Relaxed structures: Sr2IrPtGa4

Biaxial strain was applied to Sr2IrPtGa4 in the (001) plane. Positive strain is tensile. Indices refer to the conventional cell of the ordered crystal (Amm2). The atoms and the rest of the lattice relaxed, so that the only stress is the imposed one.

Sr2IrPtGa4 (Amm2), relaxed in PBEsol (GPAW):
{"group": "Amm2", "cell": {"a": 7.359, "b": 4.15, "c": 11.057}, "sites": [["Ga", "4c", 0.1903, 0, 0.7217], ["Ga", "4c", 0.3026, 0, 0.3857], ["Ir", "2a", 0, 0, 0.2719], ["Pt", "2b", 0.5, 0, 0.8351], ["Sr", "2a", 0, 0, 0.9979], ["Sr", "2b", 0.5, 0, 0.1101]]}

Sr2IrPtGa4 (Amm2), -1.5% biaxial strain in the (001) plane, relaxed in r2SCAN (VASP):
{"group": "Amm2", "cell": {"a": 7.273, "b": 4.097, "c": 11.412}, "sites": [["Ga", "4c", 0.1908, 0, 0.7236], ["Ga", "4c", 0.3026, 0, 0.3836], ["Ir", "2a", 0, 0, 0.2717], ["Pt", "2b", 0.5, 0, 0.8353], ["Sr", "2a", 0, 0, 0.0001], ["Sr", "2b", 0.5, 0, 0.1084]]}

Sr2IrPtGa4 (Amm2), -1.5% biaxial strain in the (001) plane, relaxed in PBEsol (GPAW):
{"group": "Amm2", "cell": {"a": 7.249, "b": 4.088, "c": 11.218}, "sites": [["Ga", "4c", 0.1921, 0, 0.7193], ["Ga", "4c", 0.302, 0, 0.3879], ["Ir", "2a", 0, 0, 0.272], ["Pt", "2b", 0.5, 0, 0.8353], ["Sr", "2a", 0, 0, 0.9985], ["Sr", "2b", 0.5, 0, 0.1098]]}

Sr2IrPtGa4 (Amm2), -0.75% biaxial strain in the (001) plane, relaxed in r2SCAN (VASP):
{"group": "Amm2", "cell": {"a": 7.328, "b": 4.128, "c": 11.333}, "sites": [["Ga", "4c", 0.1902, 0, 0.7251], ["Ga", "4c", 0.3028, 0, 0.3825], ["Ir", "2a", 0, 0, 0.2715], ["Pt", "2b", 0.5, 0, 0.8352], ["Sr", "2a", 0, 0, 0.9998], ["Sr", "2b", 0.5, 0, 0.1083]]}

Sr2IrPtGa4 (Amm2), -0.75% biaxial strain in the (001) plane, relaxed in PBEsol (GPAW):
{"group": "Amm2", "cell": {"a": 7.304, "b": 4.119, "c": 11.135}, "sites": [["Ga", "4c", 0.1912, 0, 0.7206], ["Ga", "4c", 0.3023, 0, 0.3867], ["Ir", "2a", 0, 0, 0.2718], ["Pt", "2b", 0.5, 0, 0.8353], ["Sr", "2a", 0, 0, 0.9982], ["Sr", "2b", 0.5, 0, 0.11]]}

Sr2IrPtGa4 (Amm2), +0.75% biaxial strain in the (001) plane, relaxed in r2SCAN (VASP):
{"group": "Amm2", "cell": {"a": 7.439, "b": 4.19, "c": 11.193}, "sites": [["Ga", "4c", 0.1882, 0, 0.7272], ["Ga", "4c", 0.3031, 0, 0.3806], ["Ir", "2a", 0, 0, 0.2721], ["Pt", "2b", 0.5, 0, 0.8343], ["Sr", "2a", 0, 0, 0.9999], ["Sr", "2b", 0.5, 0, 0.1081]]}

Sr2IrPtGa4 (Amm2), +0.75% biaxial strain in the (001) plane, relaxed in PBEsol (GPAW):
{"group": "Amm2", "cell": {"a": 7.414, "b": 4.181, "c": 10.983}, "sites": [["Ga", "4c", 0.1894, 0, 0.7227], ["Ga", "4c", 0.3027, 0, 0.3848], ["Ir", "2a", 0, 0, 0.2722], ["Pt", "2b", 0.5, 0, 0.8347], ["Sr", "2a", 0, 0, 0.9979], ["Sr", "2b", 0.5, 0, 0.1101]]}

Sr2IrPtGa4 (Amm2), +1.5% biaxial strain in the (001) plane, relaxed in r2SCAN (VASP):
{"group": "Amm2", "cell": {"a": 7.494, "b": 4.221, "c": 11.131}, "sites": [["Ga", "4c", 0.1875, 0, 0.7281], ["Ga", "4c", 0.3033, 0, 0.3798], ["Ir", "2a", 0, 0, 0.2727], ["Pt", "2b", 0.5, 0, 0.8336], ["Sr", "2a", 0, 0, 0.0001], ["Sr", "2b", 0.5, 0, 0.1077]]}

Sr2IrPtGa4 (Amm2), +1.5% biaxial strain in the (001) plane, relaxed in PBEsol (GPAW):
{"group": "Amm2", "cell": {"a": 7.47, "b": 4.212, "c": 10.917}, "sites": [["Ga", "4c", 0.1886, 0, 0.7236], ["Ga", "4c", 0.3029, 0, 0.3841], ["Ir", "2a", 0, 0, 0.2726], ["Pt", "2b", 0.5, 0, 0.8341], ["Sr", "2a", 0, 0, 0.998], ["Sr", "2b", 0.5, 0, 0.1099]]}

Sr2IrPtGa4 (Amm2), +1.5% biaxial strain in the (001) plane, other dimensions held, relaxed in r2SCAN (VASP):
{"group": "Amm2", "cell": {"a": 7.494, "b": 4.221, "c": 11.263}, "sites": [["Ga", "4c", 0.1874, 0, 0.7292], ["Ga", "4c", 0.3034, 0, 0.3787], ["Ir", "2a", 0, 0, 0.2724], ["Pt", "2b", 0.5, 0, 0.8339], ["Sr", "2a", 0, 0, 0.0004], ["Sr", "2b", 0.5, 0, 0.1075]]}

Sr2IrPtGa4 (Amm2), +1.5% biaxial strain in the (001) plane, other dimensions held, relaxed in PBEsol (GPAW):
{"group": "Amm2", "cell": {"a": 7.47, "b": 4.212, "c": 11.057}, "sites": [["Ga", "4c", 0.1884, 0, 0.7251], ["Ga", "4c", 0.3031, 0, 0.3826], ["Ir", "2a", 0, 0, 0.2725], ["Pt", "2b", 0.5, 0, 0.8343], ["Sr", "2a", 0, 0, 0.9985], ["Sr", "2b", 0.5, 0, 0.1094]]}
